Relaxed structures: NaLiPt4

In NaLiPt4, one Na atom in 4 was replaced by Mg, Ag or Pb. All runs used one cell of 24 atoms, in which the atoms and the lattice relaxed.

NaLiPt4 (F-43m), relaxed in PBE (Quantum ESPRESSO):
{"group": "F-43m", "cell": {"a": 7.51}, "sites": [["Li", "4c", 0.25, 0.25, 0.25], ["Na", "4a", 0, 0, 0], ["Pt", "16e", 0.1249, 0.1249, 0.6249]]}

Mg substituting for Na in NaLiPt4 (F-43m), 1 in 4, relaxed in PBE (Quantum ESPRESSO):
{"group": "P-43m", "cell": {"a": 7.498}, "sites": [["Li", "4e", 0.2535, 0.2535, 0.2535], ["Mg", "1a", 0, 0, 0], ["Na", "3c", 0, 0.5, 0.5], ["Pt", "4e", 0.3744, 0.3744, 0.6256], ["Pt", "12i", 0.1232, 0.1232, 0.6277]]}

Ag substituting for Na in NaLiPt4 (F-43m), 1 in 4, relaxed in PBE (Quantum ESPRESSO):
{"group": "P-43m", "cell": {"a": 7.498}, "sites": [["Ag", "1a", 0, 0, 0], ["Li", "4e", 0.242, 0.242, 0.242], ["Na", "3c", 0, 0.5, 0.5], ["Pt", "4e", 0.3749, 0.3749, 0.6251], ["Pt", "12i", 0.1241, 0.1241, 0.6262]]}

Pb substituting for Na in NaLiPt4 (F-43m), 1 in 4, relaxed in PBE (Quantum ESPRESSO):
{"group": "P-43m", "cell": {"a": 7.54}, "sites": [["Li", "4e", 0.2598, 0.2598, 0.2598], ["Na", "3c", 0, 0.5, 0.5], ["Pb", "1a", 0, 0, 0], ["Pt", "4e", 0.3753, 0.3753, 0.6247], ["Pt", "12i", 0.1252, 0.1252, 0.6245]]}
